Crystal record: Gd2Ru2Ga (Cmce)

The starting structure is that of Ce2Ru2Al (Cmce), with Ce replaced by Gd, and Al replaced by Ga.

Method
VASP relaxed the atoms and the lattice in PBE+U, with PBE PAW potentials (Ga_d, Ru_pv, Gd), a 520 eV cutoff, Gaussian smearing of 0.1 eV, U = 6 eV on Gd f and 5×5×4 k-points along the computed cell's own vectors. The spins are collinear and spin–orbit coupling is left out, so no moment has an orbital part. An atom's moment is the part within a sphere round it, so the atoms' moments needn't add up to the cell's. In a test, a search of spin orders like the one below ended with antiparallel spins for three in four known antiferromagnets, and with parallel ones for seven in eight ferromagnets.

Computing times, on virtual CPUs of a shared Intel Xeon server
Method | k-points | Work | Runs | Total CPU time
PBE+U (VASP) | 5×5×4 | 1 cell of 10 atoms, relaxed | 6 | 17 h
A total includes any relaxation, mostly from another method's geometry, and further runs for band edges, spin states, other properties or references, whose cells and meshes can differ.

The PBE+U formation energy is against the pure elements, each relaxed by the same method, and has no fitted corrections. In a test on known compounds, such values lay typically 0.05 eV per atom from measured enthalpies, and over 0.18 in one case of ten. It doesn't show whether the crystal is stable against other compounds.

Structure
The crystal is orthorhombic (Cmce). Its 10-atom cell in JSON:
{"lattice_angstrom": [[2.9644, -4.8853, 0.0], [2.9644, 4.8853, 0.0], [0.0, 0.0, 7.1564]], "species": ["Ga", "Ga", "Ru", "Ru", "Ru", "Ru", "Gd", "Gd", "Gd", "Gd"], "fractional": [[0.5, 0.5, 0.5], [0.0, 0.0, 0.0], [0.3499, 0.1501, 0.75], [0.1501, 0.3499, 0.25], [0.6501, 0.8499, 0.25], [0.8499, 0.6501, 0.75], [0.8399, 0.1601, 0.5917], [0.1601, 0.8399, 0.4083], [0.6601, 0.3399, 0.0917], [0.3399, 0.6601, 0.9083]]}

Spin moments in μB, in the same order of atoms:
PBE+U: 0.00 0.00 −0.24 −0.24 −0.24 −0.24 6.94 6.94 6.94 6.94

Results
Property | Method and value
Net spin moment of the 10-atom cell | PBE+U gives 28.30 μB
Formation energy | PBE+U gives −0.392 eV/atom
Volume | PBE+U gives 20.73 Å³ per atom

In PBE+U the state given has parallel spins, and no gap or one of under 0.1 eV. Its spins started with sizes of 7 μB on Gd. The crystal was first relaxed from a start with parallel spins, and two other patterns of signs were then tried at that geometry. The first state is the one given. The nearest other had antiparallel spins that cancel, and lay 7 meV per atom of Gd above it. So small a difference leaves the true order open. The relaxation kept the symmetry of the atoms and their starting spins. Any distortions of under 0.02 Å were then averaged out.